Relaxed structures: BaGeAs2O8

Biaxial strain was applied to BaGeAs2O8 in the (001) plane. Positive strain is tensile. Indices refer to the conventional cell of the ordered crystal (C2/m). The atoms and the rest of the lattice relaxed, so that the only stress is the imposed one.

BaGeAs2O8 (C2/m), relaxed in r2SCAN+D3(BJ)-ATM (our DFT code):
{"group": "C2/m", "cell": {"a": 8.057, "b": 5.318, "c": 7.778, "beta": 95.26}, "sites": [["As", "4i", 0.1273, 0.5, 0.3059], ["Ba", "2a", 0, 0, 0], ["Ge", "2c", 0, 0, 0.5], ["O", "4i", 0.184, 0.5, 0.1062], ["O", "4i", 0.2297, 0, 0.523], ["O", "8j", 0.0025, 0.2426, 0.3215]]}

BaGeAs2O8 (C2/m), relaxed in rMS-RPBEl (VASP):
{"group": "C2/m", "cell": {"a": 8.308, "b": 5.4, "c": 7.986, "beta": 93.95}, "sites": [["As", "4i", 0.1338, 0.5, 0.3078], ["Ba", "2a", 0, 0, 0], ["Ge", "2c", 0, 0, 0.5], ["O", "4i", 0.189, 0.5, 0.1081], ["O", "4i", 0.2249, 0, 0.526], ["O", "8j", 0.01, 0.2414, 0.3235]]}

BaGeAs2O8 (C2/m), -1% biaxial strain in the (001) plane, relaxed in r2SCAN (our DFT code) (doubtful: two programs disagree under PBEsol):
{"group": "C2/m", "cell": {"a": 8.025, "b": 5.271, "c": 7.858, "beta": 95.22}, "sites": [["As", "4i", 0.1278, 0.5, 0.3063], ["Ba", "2a", 0, 0, 0], ["Ge", "2c", 0, 0, 0.5], ["O", "4i", 0.1842, 0.5, 0.1081], ["O", "4i", 0.2302, 0, 0.5234], ["O", "8j", 0.002, 0.2418, 0.3218]]}

BaGeAs2O8 (C2/m), -1% biaxial strain in the (001) plane, relaxed in rMS-RPBEl (VASP):
{"group": "C2/m", "cell": {"a": 8.225, "b": 5.346, "c": 8.025, "beta": 94.25}, "sites": [["As", "4i", 0.1328, 0.5, 0.3077], ["Ba", "2a", 0, 0, 0], ["Ge", "2c", 0, 0, 0.5], ["O", "4i", 0.1881, 0.5, 0.1089], ["O", "4i", 0.2265, 0, 0.5247], ["O", "8j", 0.0072, 0.2407, 0.3231]]}

BaGeAs2O8 (C2/m), -2% biaxial strain in the (001) plane, relaxed in r2SCAN (our DFT code) (doubtful: two programs disagree under PBEsol):
{"group": "C2/m", "cell": {"a": 7.944, "b": 5.217, "c": 7.906, "beta": 95.43}, "sites": [["As", "4i", 0.1269, 0.5, 0.3061], ["Ba", "2a", 0, 0, 0], ["Ge", "2c", 0, 0, 0.5], ["O", "4i", 0.1834, 0.5, 0.1091], ["O", "4i", 0.232, 0, 0.5223], ["O", "8j", 0.0006, 0.2409, 0.6786]]}

BaGeAs2O8 (C2/m), -2% biaxial strain in the (001) plane, relaxed in PBEsol (our DFT code) (doubtful: two programs disagree under PBEsol):
{"group": "C2/m", "cell": {"a": 7.933, "b": 5.229, "c": 7.863, "beta": 95.25}, "sites": [["As", "4i", 0.1274, 0.5, 0.3045], ["Ba", "2a", 0, 0, 0], ["Ge", "2c", 0, 0, 0.5], ["O", "4i", 0.1848, 0.5, 0.1054], ["O", "4i", 0.2336, 0, 0.5194], ["O", "8j", 0.002, 0.2398, 0.6817]]}

BaGeAs2O8 (C2/m), -2% biaxial strain in the (001) plane, relaxed in rMS-RPBEl (VASP):
{"group": "C2/m", "cell": {"a": 8.142, "b": 5.292, "c": 8.064, "beta": 94.56}, "sites": [["As", "4i", 0.1318, 0.5, 0.3075], ["Ba", "2a", 0, 0, 0], ["Ge", "2c", 0, 0, 0.5], ["O", "4i", 0.187, 0.5, 0.1096], ["O", "4i", 0.228, 0, 0.5234], ["O", "8j", 0.0044, 0.24, 0.3226]]}

BaGeAs2O8 (C2/m), -3% biaxial strain in the (001) plane, relaxed in r2SCAN (our DFT code) (doubtful: two programs disagree under PBEsol):
{"group": "C2/m", "cell": {"a": 7.864, "b": 5.164, "c": 7.957, "beta": 95.63}, "sites": [["As", "4i", 0.1261, 0.5, 0.3059], ["Ba", "2a", 0, 0, 0], ["Ge", "2c", 0, 0, 0.5], ["O", "4i", 0.1826, 0.5, 0.1101], ["O", "4i", 0.2337, 0, 0.5214], ["O", "8j", 0.0031, 0.2401, 0.6791]]}

BaGeAs2O8 (C2/m), -3% biaxial strain in the (001) plane, relaxed in PBEsol (our DFT code) (doubtful: two programs disagree under PBEsol):
{"group": "C2/m", "cell": {"a": 7.852, "b": 5.176, "c": 7.913, "beta": 95.46}, "sites": [["As", "4i", 0.1266, 0.5, 0.3042], ["Ba", "2a", 0, 0, 0], ["Ge", "2c", 0, 0, 0.5], ["O", "4i", 0.1838, 0.5, 0.1062], ["O", "4i", 0.2354, 0, 0.5187], ["O", "8j", 0.0046, 0.2389, 0.6821]]}

BaGeAs2O8 (C2/m), -3% biaxial strain in the (001) plane, relaxed in r2SCAN+D3(BJ)-ATM (our DFT code):
{"group": "C2/m", "cell": {"a": 7.816, "b": 5.158, "c": 7.924, "beta": 95.87}, "sites": [["As", "4i", 0.1248, 0.5, 0.3055], ["Ba", "2a", 0, 0, 0], ["Ge", "2c", 0, 0, 0.5], ["O", "4i", 0.1817, 0.5, 0.1092], ["O", "4i", 0.2349, 0, 0.52], ["O", "8j", 0.0052, 0.24, 0.6798]]}

BaGeAs2O8 (C2/m), -3% biaxial strain in the (001) plane, relaxed in rMS-RPBEl (VASP):
{"group": "C2/m", "cell": {"a": 8.059, "b": 5.238, "c": 8.106, "beta": 94.85}, "sites": [["As", "4i", 0.1308, 0.5, 0.3072], ["Ba", "2a", 0, 0, 0], ["Ge", "2c", 0, 0, 0.5], ["O", "4i", 0.186, 0.5, 0.1103], ["O", "4i", 0.2297, 0, 0.5222], ["O", "8j", 0.0017, 0.2393, 0.3222]]}

BaGeAs2O8 (C2/m), -3% biaxial strain in the (001) plane, other dimensions held, relaxed in r2SCAN (our DFT code) (doubtful: two programs disagree under PBEsol):
{"group": "C2/m", "cell": {"a": 7.863, "b": 5.164, "c": 7.811, "beta": 94.84}, "sites": [["As", "4i", 0.1274, 0.5, 0.305], ["Ba", "2a", 0, 0, 0], ["Ge", "2c", 0, 0, 0.5], ["O", "4i", 0.1842, 0.5, 0.1055], ["O", "4i", 0.2342, 0, 0.5199], ["O", "8j", 0.0027, 0.2408, 0.68]]}

BaGeAs2O8 (C2/m), -3% biaxial strain in the (001) plane, other dimensions held, relaxed in PBEsol (our DFT code) (doubtful: two programs disagree under PBEsol):
{"group": "C2/m", "cell": {"a": 7.852, "b": 5.176, "c": 7.768, "beta": 94.63}, "sites": [["As", "4i", 0.1279, 0.5, 0.3035], ["Ba", "2a", 0, 0, 0], ["Ge", "2c", 0, 0, 0.5], ["O", "4i", 0.1853, 0.5, 0.1016], ["O", "4i", 0.2359, 0, 0.5171], ["O", "8j", 0.0042, 0.2397, 0.6829]]}

BaGeAs2O8 (C2/m), -3% biaxial strain in the (001) plane, other dimensions held, relaxed in rMS-RPBEl (VASP):
{"group": "C2/m", "cell": {"a": 8.059, "b": 5.238, "c": 7.986, "beta": 93.79}, "sites": [["As", "4i", 0.1326, 0.5, 0.3069], ["Ba", "2a", 0, 0, 0], ["Ge", "2c", 0, 0, 0.5], ["O", "4i", 0.1884, 0.5, 0.1067], ["O", "4i", 0.2303, 0, 0.521], ["O", "8j", 0.0028, 0.2396, 0.3216]]}
